Relaxed structures: Mg3Cu4Al

In Mg3Cu4Al, every Al atom was replaced by Ga, In or Sn. Each began in the structure of Mg3Cu4Al, and the atoms and the lattice relaxed within its symmetry.

Mg3Cu4Al (I4/mmm), relaxed in SOGGA (VASP):
{"group": "I4/mmm", "cell": {"a": 4.331, "c": 12.236}, "sites": [["Al", "2b", 0, 0, 0.5], ["Cu", "8g", 0, 0.5, 0.1164], ["Mg", "2a", 0, 0, 0], ["Mg", "4e", 0, 0, 0.2524]]}

Mg3Cu4Al (I4/mmm), relaxed in r2SCAN+SOC (our DFT code):
{"group": "I4/mmm", "cell": {"a": 4.349, "c": 12.257}, "sites": [["Al", "2b", 0, 0, 0.5], ["Cu", "8g", 0, 0.5, 0.1164], ["Mg", "2a", 0, 0, 0], ["Mg", "4e", 0, 0, 0.2529]]}

Mg3Cu4Al (I4/mmm), relaxed in LDA (CP2K):
{"group": "I4/mmm", "cell": {"a": 4.298, "c": 12.2}, "sites": [["Al", "2b", 0, 0, 0.5], ["Cu", "8g", 0, 0.5, 0.1152], ["Mg", "2a", 0, 0, 0], ["Mg", "4e", 0, 0, 0.2525]]}

Mg3Cu4Ga (I4/mmm), relaxed in PBEsol (our DFT code):
{"group": "I4/mmm", "cell": {"a": 4.323, "c": 12.266}, "sites": [["Cu", "8g", 0, 0.5, 0.117], ["Ga", "2b", 0, 0, 0.5], ["Mg", "2a", 0, 0, 0], ["Mg", "4e", 0, 0, 0.2527]]}

Mg3Cu4Ga (I4/mmm), relaxed in r2SCAN+SOC (our DFT code):
{"group": "I4/mmm", "cell": {"a": 4.334, "c": 12.309}, "sites": [["Cu", "8g", 0, 0.5, 0.1171], ["Ga", "2b", 0, 0, 0.5], ["Mg", "2a", 0, 0, 0], ["Mg", "4e", 0, 0, 0.2531]]}

Mg3Cu4Ga (I4/mmm), relaxed in HSE06 (our DFT code):
{"group": "I4/mmm", "cell": {"a": 4.33, "c": 12.748}, "sites": [["Cu", "8g", 0, 0.5, 0.1178], ["Ga", "2b", 0, 0, 0.5], ["Mg", "2a", 0, 0, 0], ["Mg", "4e", 0, 0, 0.2529]]}

Mg3Cu4Ga (I4/mmm), relaxed in LDA (CP2K):
{"group": "I4/mmm", "cell": {"a": 4.294, "c": 12.198}, "sites": [["Cu", "8g", 0, 0.5, 0.1161], ["Ga", "2b", 0, 0, 0.5], ["Mg", "2a", 0, 0, 0], ["Mg", "4e", 0, 0, 0.2528]]}

Mg3Cu4In (I4/mmm), relaxed in PBEsol (our DFT code):
{"group": "I4/mmm", "cell": {"a": 4.418, "c": 12.465}, "sites": [["Cu", "8g", 0, 0.5, 0.1271], ["In", "2b", 0, 0, 0.5], ["Mg", "2a", 0, 0, 0], ["Mg", "4e", 0, 0, 0.2505]]}

Mg3Cu4In (I4/mmm), relaxed in r2SCAN+SOC (our DFT code):
{"group": "I4/mmm", "cell": {"a": 4.442, "c": 12.463}, "sites": [["Cu", "8g", 0, 0.5, 0.1273], ["In", "2b", 0, 0, 0.5], ["Mg", "2a", 0, 0, 0], ["Mg", "4e", 0, 0, 0.2508]]}

Mg3Cu4In (I4/mmm), relaxed in HSE06 (our DFT code):
{"group": "I4/mmm", "cell": {"a": 4.448, "c": 12.824}, "sites": [["Cu", "8g", 0, 0.5, 0.1273], ["In", "2b", 0, 0, 0.5], ["Mg", "2a", 0, 0, 0], ["Mg", "4e", 0, 0, 0.2513]]}

Mg3Cu4In (I4/mmm), relaxed in LDA (CP2K):
{"group": "I4/mmm", "cell": {"a": 4.39, "c": 12.379}, "sites": [["Cu", "8g", 0, 0.5, 0.1261], ["In", "2b", 0, 0, 0.5], ["Mg", "2a", 0, 0, 0], ["Mg", "4e", 0, 0, 0.2502]]}

Mg3Cu4Sn (I4/mmm), relaxed in PBEsol (our DFT code) (doubtful: the k-mesh, or the interpolation on it, may be too coarse):
{"group": "I4/mmm", "cell": {"a": 4.347, "c": 12.965}, "sites": [["Cu", "8g", 0, 0.5, 0.1278], ["Mg", "2a", 0, 0, 0], ["Mg", "4e", 0, 0, 0.2493], ["Sn", "2b", 0, 0, 0.5]]}

Mg3Cu4Sn (I4/mmm), relaxed in SOGGA (VASP) (doubtful: the k-mesh, or the interpolation on it, may be too coarse):
{"group": "I4/mmm", "cell": {"a": 4.341, "c": 12.914}, "sites": [["Cu", "8g", 0, 0.5, 0.1272], ["Mg", "2a", 0, 0, 0], ["Mg", "4e", 0, 0, 0.2495], ["Sn", "2b", 0, 0, 0.5]]}

Mg3Cu4Sn (I4/mmm), relaxed in r2SCAN+SOC (our DFT code) (doubtful: the k-mesh, or the interpolation on it, may be too coarse):
{"group": "I4/mmm", "cell": {"a": 4.372, "c": 12.944}, "sites": [["Cu", "8g", 0, 0.5, 0.1282], ["Mg", "2a", 0, 0, 0], ["Mg", "4e", 0, 0, 0.2496], ["Sn", "2b", 0, 0, 0.5]]}

Mg3Cu4Sn (I4/mmm), relaxed in HSE06 (our DFT code) (doubtful: the k-mesh, or the interpolation on it, may be too coarse):
{"group": "I4/mmm", "cell": {"a": 4.487, "c": 12.638}, "sites": [["Cu", "8g", 0, 0.5, 0.1288], ["Mg", "2a", 0, 0, 0], ["Mg", "4e", 0, 0, 0.2504], ["Sn", "2b", 0, 0, 0.5]]}

Mg3Cu4Sn (I4/mmm), relaxed in LDA (CP2K) (doubtful: the k-mesh, or the interpolation on it, may be too coarse):
{"group": "I4/mmm", "cell": {"a": 4.32, "c": 12.874}, "sites": [["Cu", "8g", 0, 0.5, 0.1276], ["Mg", "2a", 0, 0, 0], ["Mg", "4e", 0, 0, 0.2497], ["Sn", "2b", 0, 0, 0.5]]}

Mg3Cu4Sn (I4/mmm), held on the lattice of Mg3Cu4Al, relaxed in r2SCAN (our DFT code):
{"group": "I4/mmm", "cell": {"a": 4.347, "c": 12.275}, "sites": [["Cu", "8g", 0, 0.5, 0.1302], ["Mg", "2a", 0, 0, 0], ["Mg", "4e", 0, 0, 0.25], ["Sn", "2b", 0, 0, 0.5]]}

Mg3Cu4Sn (I4/mmm), held on the lattice of Mg3Cu4Al, relaxed in PBEsol (our DFT code):
{"group": "I4/mmm", "cell": {"a": 4.336, "c": 12.247}, "sites": [["Cu", "8g", 0, 0.5, 0.1299], ["Mg", "2a", 0, 0, 0], ["Mg", "4e", 0, 0, 0.2498], ["Sn", "2b", 0, 0, 0.5]]}

Mg3Cu4Sn (I4/mmm), held on the lattice of Mg3Cu4Al, relaxed in r2SCAN+SOC (our DFT code):
{"group": "I4/mmm", "cell": {"a": 4.349, "c": 12.255}, "sites": [["Cu", "8g", 0, 0.5, 0.1302], ["Mg", "2a", 0, 0, 0], ["Mg", "4e", 0, 0, 0.2501], ["Sn", "2b", 0, 0, 0.5]]}

Mg3Cu4Sn (I4/mmm), held on the lattice of Mg3Cu4Al, relaxed in HSE06 (our DFT code):
{"group": "I4/mmm", "cell": {"a": 4.35, "c": 12.642}, "sites": [["Cu", "8g", 0, 0.5, 0.129], ["Mg", "2a", 0, 0, 0], ["Mg", "4e", 0, 0, 0.2503], ["Sn", "2b", 0, 0, 0.5]]}

Mg3Cu4Sn (I4/mmm), held on the lattice of Mg3Cu4Al, relaxed in LDA (CP2K):
{"group": "I4/mmm", "cell": {"a": 4.298, "c": 12.199}, "sites": [["Cu", "8g", 0, 0.5, 0.1294], ["Mg", "2a", 0, 0, 0], ["Mg", "4e", 0, 0, 0.2498], ["Sn", "2b", 0, 0, 0.5]]}
